Relaxed structures: Sn3Si2GeN8

In Sn3Si2GeN8 at 10 GPa, every Sn atom was replaced by Ti, Zr or Hf. Each began in the structure of Sn3Si2GeN8, and the atoms and the lattice relaxed at 10 GPa within its symmetry.

Sn3Si2GeN8 (Cm), at 10 GPa, relaxed in HSE06:
{"group": "Cm", "cell": {"a": 10.204, "b": 5.956, "c": 5.887, "beta": 125.16}, "sites": [["Ge", "2a", 0.126, 0, 0.8721], ["N", "2a", 0.3469, 0, 0.6072], ["N", "2a", 0.3535, 0, 0.0892], ["N", "2a", 0.383, 0.5, 0.6272], ["N", "2a", 0.3887, 0.5, 0.1475], ["N", "4b", 0.1267, 0.2147, 0.6184], ["N", "4b", 0.1318, 0.2397, 0.1382], ["Si", "2a", 0.127, 0, 0.3847], ["Si", "2a", 0.2569, 0.5, 0.2586], ["Sn", "2a", 0.497, 0, 0.4966], ["Sn", "4b", 0.377, 0.2512, 0.8768]]}

Ti3Si2GeN8 (Cm), at 10 GPa, relaxed in HSE06:
{"group": "Cm", "cell": {"a": 9.89, "b": 5.723, "c": 5.635, "beta": 123.24}, "sites": [["Ge", "2a", 0.1143, 0, 0.3774], ["N", "2a", 0.3438, 0.5, 0.5966], ["N", "2a", 0.3679, 0, 0.6183], ["N", "2a", 0.3716, 0, 0.1099], ["N", "2a", 0.3765, 0.5, 0.1234], ["N", "4b", 0.1242, 0.2316, 0.1178], ["N", "4b", 0.1318, 0.2151, 0.6583], ["Si", "2a", 0.1586, 0, 0.9214], ["Si", "2a", 0.2429, 0.5, 0.2332], ["Ti", "2a", 0.0116, 0.5, 0.5068], ["Ti", "4b", 0.3755, 0.2544, 0.8553]]}

Ti3Si2GeN8 (Cm), at 10 GPa, relaxed in PBEsol:
{"group": "Cm", "cell": {"a": 9.869, "b": 5.728, "c": 5.646, "beta": 123.02}, "sites": [["Ge", "2a", 0.113, 0, 0.3779], ["N", "2a", 0.3397, 0.5, 0.5926], ["N", "2a", 0.3682, 0, 0.6165], ["N", "2a", 0.3734, 0, 0.111], ["N", "2a", 0.376, 0.5, 0.1221], ["N", "4b", 0.1241, 0.2314, 0.1186], ["N", "4b", 0.1319, 0.2147, 0.6618], ["Si", "2a", 0.1602, 0, 0.9249], ["Si", "2a", 0.2413, 0.5, 0.2305], ["Ti", "2a", 0.0137, 0.5, 0.5067], ["Ti", "4b", 0.3763, 0.2544, 0.8535]]}

Ti3Si2GeN8 (Cm), at 10 GPa, relaxed in r2SCAN:
{"group": "Cm", "cell": {"a": 9.913, "b": 5.739, "c": 5.651, "beta": 123.07}, "sites": [["Ge", "2a", 0.113, 0, 0.3775], ["N", "2a", 0.34, 0.5, 0.5927], ["N", "2a", 0.368, 0, 0.6173], ["N", "2a", 0.3723, 0, 0.1104], ["N", "2a", 0.3763, 0.5, 0.1242], ["N", "4b", 0.1244, 0.2312, 0.1179], ["N", "4b", 0.132, 0.2141, 0.6601], ["Si", "2a", 0.1609, 0, 0.9248], ["Si", "2a", 0.2421, 0.5, 0.232], ["Ti", "2a", 0.0129, 0.5, 0.5071], ["Ti", "4b", 0.3759, 0.2545, 0.8539]]}

Zr3Si2GeN8 (Cm), at 10 GPa, relaxed in HSE06:
{"group": "Cm", "cell": {"a": 9.574, "b": 6.077, "c": 5.633, "beta": 116.6}, "sites": [["Ge", "2a", 0.1053, 0, 0.4003], ["N", "2a", 0.2913, 0.5, 0.5558], ["N", "2a", 0.3539, 0, 0.5768], ["N", "2a", 0.3731, 0, 0.0846], ["N", "2a", 0.3858, 0.5, 0.1335], ["N", "4b", 0.1143, 0.2024, 0.6851], ["N", "4b", 0.1321, 0.2298, 0.1472], ["Si", "2a", 0.1765, 0, 0.9571], ["Si", "2a", 0.2427, 0.5, 0.2287], ["Zr", "2a", 0.0395, 0.5, 0.4772], ["Zr", "4b", 0.3945, 0.2504, 0.8357]]}

Zr3Si2GeN8 (Cm), at 10 GPa, relaxed in PBEsol:
{"group": "Cm", "cell": {"a": 9.506, "b": 6.052, "c": 5.618, "beta": 115.62}, "sites": [["Ge", "2a", 0.1059, 0, 0.4028], ["N", "2a", 0.2917, 0.5, 0.556], ["N", "2a", 0.3491, 0, 0.5693], ["N", "2a", 0.3732, 0, 0.0828], ["N", "2a", 0.388, 0.5, 0.131], ["N", "4b", 0.1112, 0.2048, 0.6892], ["N", "4b", 0.1325, 0.2334, 0.1507], ["Si", "2a", 0.1764, 0, 0.96], ["Si", "2a", 0.2431, 0.5, 0.2273], ["Zr", "2a", 0.0397, 0.5, 0.4721], ["Zr", "4b", 0.3977, 0.2509, 0.8344]]}

Zr3Si2GeN8 (Cm), at 10 GPa, relaxed in r2SCAN:
{"group": "Cm", "cell": {"a": 9.597, "b": 6.086, "c": 5.65, "beta": 116.38}, "sites": [["Ge", "2a", 0.1052, 0, 0.4009], ["N", "2a", 0.2911, 0.5, 0.5553], ["N", "2a", 0.3525, 0, 0.5752], ["N", "2a", 0.3724, 0, 0.0835], ["N", "2a", 0.3861, 0.5, 0.1342], ["N", "4b", 0.1134, 0.2027, 0.6858], ["N", "4b", 0.1326, 0.2307, 0.148], ["Si", "2a", 0.1766, 0, 0.9572], ["Si", "2a", 0.2432, 0.5, 0.2295], ["Zr", "2a", 0.0391, 0.5, 0.4755], ["Zr", "4b", 0.3958, 0.2509, 0.8356]]}

Hf3Si2GeN8 (Cm), at 10 GPa, relaxed in HSE06:
{"group": "Cm", "cell": {"a": 9.69, "b": 6.091, "c": 5.676, "beta": 118.7}, "sites": [["Ge", "2a", 0.1067, 0, 0.3949], ["Hf", "2a", 0.0388, 0.5, 0.4898], ["Hf", "4b", 0.3875, 0.2502, 0.84], ["N", "2a", 0.2924, 0.5, 0.556], ["N", "2a", 0.3621, 0, 0.5891], ["N", "2a", 0.3745, 0, 0.0926], ["N", "2a", 0.3809, 0.5, 0.1316], ["N", "4b", 0.1218, 0.2008, 0.6801], ["N", "4b", 0.1306, 0.2252, 0.1386], ["Si", "2a", 0.1748, 0, 0.9516], ["Si", "2a", 0.24, 0.5, 0.2272]]}

Hf3Si2GeN8 (Cm), at 10 GPa, relaxed in PBEsol:
{"group": "Cm", "cell": {"a": 9.54, "b": 6.065, "c": 5.647, "beta": 117.4}, "sites": [["Ge", "2a", 0.1063, 0, 0.3987], ["Hf", "2a", 0.0396, 0.5, 0.4845], ["Hf", "4b", 0.3928, 0.2507, 0.8376], ["N", "2a", 0.2921, 0.5, 0.5557], ["N", "2a", 0.3548, 0, 0.5785], ["N", "2a", 0.3762, 0, 0.0895], ["N", "2a", 0.3828, 0.5, 0.1267], ["N", "4b", 0.1168, 0.2037, 0.6856], ["N", "4b", 0.1316, 0.2287, 0.1439], ["Si", "2a", 0.176, 0, 0.9568], ["Si", "2a", 0.2399, 0.5, 0.2253]]}

Hf3Si2GeN8 (Cm), at 10 GPa, relaxed in r2SCAN:
{"group": "Cm", "cell": {"a": 9.706, "b": 6.094, "c": 5.687, "beta": 118.74}, "sites": [["Ge", "2a", 0.1056, 0, 0.3945], ["Hf", "2a", 0.0387, 0.5, 0.4899], ["Hf", "4b", 0.388, 0.2503, 0.8399], ["N", "2a", 0.2928, 0.5, 0.556], ["N", "2a", 0.3628, 0, 0.5898], ["N", "2a", 0.3745, 0, 0.0928], ["N", "2a", 0.3801, 0.5, 0.1309], ["N", "4b", 0.1219, 0.2013, 0.6803], ["N", "4b", 0.1305, 0.2253, 0.1384], ["Si", "2a", 0.1748, 0, 0.9518], ["Si", "2a", 0.2398, 0.5, 0.2274]]}
